Relaxed structures: SrSnP

Films of SrSnP with (100) faces were cut to different thicknesses. Each has the bulk's composition, and bare surfaces. Indices refer to the conventional cell of the ordered crystal (P4/nmm). The in-plane lattice was held at the bulk's, and all atoms relaxed.

The (100) surface of SrSnP (P4/nmm), 4.3 Å film, relaxed in PBEsol (VASP):
6
Lattice="4.3246 0 0 0 8.8915 0 0 0 15.1623" pbc="T T F"
P 2.162 5.929 6.548
Sr 2.162 2.982 6.699
Sn 2.162 8.358 6.737
Sn 0 0.533 8.425
Sr 0 5.909 8.463
P 0 2.962 8.615

The (100) surface of SrSnP (P4/nmm), 6.5 Å film, relaxed in PBEsol (VASP):
9
Lattice="4.3246 0 0 0 8.8915 0 0 0 17.3246" pbc="T T F"
P 2.162 5.954 6.515
Sr 2.162 3.057 6.676
Sn 2.162 8.367 6.654
Sn 0 0.371 8.662
P 0 2.901 8.662
Sr 0 6.001 8.662
Sr 2.162 3.057 10.649
Sn 2.162 8.367 10.67
P 2.162 5.954 10.81

The (100) surface of SrSnP (P4/nmm), 8.6 Å film, relaxed in PBEsol (VASP):
12
Lattice="4.3246 0 0 0 8.8915 0 0 0 19.4869" pbc="T T F"
P 2.162 5.939 6.537
Sr 2.162 3.01 6.637
Sn 2.162 8.332 6.621
P 0 2.912 8.584
Sn 0 0.413 8.686
Sr 0 5.961 8.66
Sr 2.162 2.93 10.827
Sn 2.162 8.478 10.801
P 2.162 5.979 10.903
Sr 0 5.882 12.85
Sn 0 0.559 12.866
P 0 2.953 12.95

The (100) surface of SrSnP (P4/nmm), 10.8 Å film, relaxed in PBEsol (VASP):
15
Lattice="4.3246 0 0 0 8.8915 0 0 0 21.6492" pbc="T T F"
P 2.162 5.967 6.525
Sn 2.162 8.374 6.628
Sr 2.162 3.025 6.675
Sn 0 0.413 8.63
P 0 2.915 8.629
Sr 0 5.969 8.648
Sr 2.162 2.974 10.825
P 2.162 5.973 10.825
Sn 2.162 8.435 10.825
Sn 0 0.413 13.02
P 0 2.915 13.02
Sr 0 5.969 13.001
Sr 2.162 3.025 14.975
Sn 2.162 8.374 15.021
P 2.162 5.967 15.124
